Crystal record: Nb3IrPdIn3 (P-6)

This crystal was built from Ti3IrPdIn3 (P-6) by replacing Ti by Nb.

How was it computed?
Structure relaxed by r2SCAN in the program VASP. Relaxed separately: PBEsol (VASP) and the machine-learned potential SevenNet-l3i5.

Computing times, on virtual CPUs of a shared Intel Xeon server
Method | k-points | One run
r2SCAN (VASP) | 6×6×13 | 4.7 min on 2 CPUs
PBEsol (VASP) | 6×6×13 | 3.3 min on 1 CPU
MS-B86bl (VASP) | 6×6×13 | 4.2 min on 2 CPUs
SevenNet-l3i5 | n/a | under 1 s on 1 CPU
One run is the wall time to compute the 8-atom cell from scratch, at fixed geometry with those k-points, plus any analysis of its bands, orbitals and charges, which differs between methods.

The density of states is a broadened average over interpolated bands, and can be 20% or more from the value at the Fermi level itself.

Where are the atoms?
{"space_group": "P-6 (No. 174)", "abc_angstrom": [7.639, 7.639, 2.938], "angles": [90, 90, 120], "sites": [["Nb", "3j", 0.3434, 0.2799, 0], ["Pd", "1b", 0, 0, 0.5], ["In", "3k", 0.094, 0.4201, 0.5], ["Ir", "1f", 0.6667, 0.3333, 0.5]]}

What is known of its stability?
At 0 K, SevenNet-l3i5 finds it unstable, with imaginary vibration at the zone centre (down to 34i cm⁻¹).

What does the calculation predict?
Formation energy (eV/atom): r2SCAN gives −0.254, PBEsol gives −0.214, SevenNet-l3i5 gives −0.214
Volume per atom (Å³): r2SCAN gives 18.56, PBEsol gives 18.11, SevenNet-l3i5 gives 18.82
Bulk modulus (GPa): SevenNet-l3i5 gives 143
Density of states at E_F (states/eV per atom): r2SCAN gives 0.67, PBEsol gives 0.68

It has no band gap in r2SCAN, and the states at the Fermi level are mainly Nb d.